Relaxed structures: LiFeN

A uniaxial stress strained LiFeN along [0001]. Positive strain is tensile. Indices refer to the conventional cell of the ordered crystal (P63mc). The atoms and the rest of the lattice relaxed, so that the only stress is the imposed one.

LiFeN (P63mc), -1.5% uniaxial strain along [0001], relaxed in PBEsol (VASP):
{"group": "P6_3mc", "cell": {"a": 2.938, "c": 8.29}, "sites": [["Fe", "2a", 0, 0, 0.0195], ["Li", "2b", "1/3", "2/3", 0.2491], ["N", "2b", "1/3", "2/3", 0.5761]]}

LiFeN (P63mc), -0.75% uniaxial strain along [0001], relaxed in PBEsol (VASP):
{"group": "P6_3mc", "cell": {"a": 2.936, "c": 8.353}, "sites": [["Fe", "2a", 0, 0, 0.0197], ["Li", "2b", "1/3", "2/3", 0.2488], ["N", "2b", "1/3", "2/3", 0.5762]]}

LiFeN (P63mc), +0.75% uniaxial strain along [0001], relaxed in PBEsol (VASP):
{"group": "P6_3mc", "cell": {"a": 2.932, "c": 8.48}, "sites": [["Fe", "2a", 0, 0, 0.0201], ["Li", "2b", "1/3", "2/3", 0.248], ["N", "2b", "1/3", "2/3", 0.5765]]}

LiFeN (P63mc), +1.5% uniaxial strain along [0001], relaxed in PBEsol (VASP):
{"group": "P6_3mc", "cell": {"a": 2.931, "c": 8.543}, "sites": [["Fe", "2a", 0, 0, 0.0204], ["Li", "2b", "1/3", "2/3", 0.2477], ["N", "2b", "1/3", "2/3", 0.5766]]}

LiFeN (P63mc), +1.5% uniaxial strain along [0001], other dimensions held, relaxed in PBEsol (VASP):
{"group": "P6_3mc", "cell": {"a": 2.934, "c": 8.543}, "sites": [["Fe", "2a", 0, 0, 0.0205], ["Li", "2b", "1/3", "2/3", 0.2476], ["N", "2b", "1/3", "2/3", 0.5765]]}
